Tetragonal MnFeSn2 from first principles

MnFeSn2 was modelled from MnFeSi2 (P4/mmm) by replacing Si by Sn.

Structure relaxed by PBEsol in the program VASP. Relaxed separately: the machine-learned potential PET-OMat-S.

Computing times, on virtual CPUs of a shared Intel Xeon server
Method | k-points | One run
PBEsol (VASP) | 9×9×13 | not given
RPA@PBEsol (VASP) | n/a | not given
PET-OMat-S | n/a | under 1 s on 1 CPU
PBEsol+DMFT (w2dynamics) | 18×12×12 | 7 min on 8 CPUs
One run is the wall time to compute the 4-atom cell from scratch, at fixed geometry with those k-points, plus any analysis of its bands, orbitals and charges, which differs between methods. The RPA's time for a cell covers about twenty starts of its program, on the primitive cell and several k-meshes, which count as one run. DMFT's k-points and times are for primitive cells, which can have fewer atoms, and one run covers its bands and all the iterations of its loop.

The formation energy's elemental references include antiferromagnetic fcc Mn. The Fermi velocity is from interpolated bands, which at times puts it 10 to 20% too low. The density of states is a broadened average over interpolated bands, and can be 20% or more from the value at the Fermi level itself. Bulk MnFeSn2 was computed with parallel spins. At its relaxed geometry under PBEsol, the lower of two antiparallel starts ends about 35 meV per magnetic atom lower, so the moment, gap and stability given are not the ground state's.

data_MnFeSn2
_symmetry_space_group_name_H-M 'P4/mmm'
_symmetry_Int_Tables_number 123
_cell_length_a 4.478
_cell_length_b 4.478
_cell_length_c 3.148
_cell_angle_alpha 90
_cell_angle_beta 90
_cell_angle_gamma 90
loop_
_atom_site_label
_atom_site_fract_x
_atom_site_fract_y
_atom_site_fract_z
Sn1 0 0.5 0.5
Mn1 0 0 0
Fe1 0.5 0.5 0

Property | PBEsol | PET-OMat-S
Formation energy (eV/atom) | 0.266 | 0.317
Spin moment per atom (μB) | 0.94 | n/a
Volume per atom (Å³) | 15.78 | 15.51
Bulk modulus (GPa) | n/a | 128
Density of states at E_F (states/eV per atom) | 1.09 | n/a
Mean Fermi velocity (10⁵ m/s) | 2.7 | n/a

It has no band gap in PBEsol, and the states at the Fermi level are mainly Fe d and Mn d. r2SCAN in the program VASP has no result, as it relaxes the crystal to another structure. OFR2 in the program VASP has no result, as it failed a test of convergence. Dynamical mean-field theory (PBEsol+DMFT in w2dynamics; U = 6.6 eV and J = 0.82 eV on Fe d; U = 6 eV and J = 0.76 eV on Mn d) describes the paramagnet at 600 K. Such results depend on U and J. The paramagnet is a metal whose quasiparticles are damped, so its mass enhancement is rough. It has a mass enhancement of 3.1 and unscreened d moments of up to 2.0 μB.

At 0 K, PET-OMat-S finds no imaginary vibration in a supercell of 64 atoms. In PBEsol it is unstable against its elements. The RPA's numerical error is about 5 meV per atom in a crystal with a clear gap and 15 in one without (40 in a magnetic metal), or at times three times that, so it doesn't resolve smaller differences. Its formation energies count from magnetic elements whose own energies can be 0.1 to 0.2 eV per atom off. In RPA@PBEsol (VASP), at the PBEsol geometry and so with some strain energy, this crystal's formation energy from the elements is 0.260 eV/atom.